Computed properties of Al3BNAs3 (Cm)

This crystal was derived from Ga3BNAs3 (Cm; itself made from GaAs by substitution) by replacing Ga by Al.

Structure relaxed by r2SCAN in the program VASP. Relaxed separately: PBEsol (Quantum ESPRESSO) and the machine-learned potential PET-MAD-S 1.6.

Computing times, on virtual CPUs of a shared AMD EPYC server
Method | k-points | One run
r2SCAN (VASP) | 12×12×6 | not given
PBEsol (Quantum ESPRESSO) | 12×12×6 | 5.7 min on 8 CPUs
MS0 (VASP) | 12×12×6 | not given
HSE06 (VASP) | 7×7×4 | not given
PET-MAD-S 1.6 | n/a | under 1 s on 1 CPU
One run is the wall time to compute the 8-atom cell from scratch, at fixed geometry with those k-points, plus any analysis of its bands, orbitals and charges, which differs between methods.

The crystal is monoclinic (Cm). Its primitive cell in POSCAR format:
Al3BNAs3
1.0
6.0135 -1.8179 0.0299
6.0135 1.8179 0.0299
-1.0624 0 6.3084
B N Al As
1 1 3 3
Direct
0.7403 0.7403 0.3121
0.6925 0.6925 0.5288
0.9926 0.9926 0.0118
0.5304 0.5304 0.4849
0.239 0.239 0.6883
0.1955 0.1955 0.1087
0.9199 0.9199 0.3266
0.4397 0.4397 0.789

B has 3 As at 2.15 to 2.25 and 1 N at 1.58 Å.

At 0 K, PET-MAD-S 1.6 finds no imaginary vibration in a supercell of 64 atoms.

Property | r2SCAN | PBEsol | PET-MAD-S 1.6
Formation energy (eV/atom) | −0.364 | −0.251 | −0.332
Volume per atom (Å³) | 17.25 | 17.18 | 17.23
Bulk modulus (GPa) | n/a | n/a | 90

It has no band gap in r2SCAN.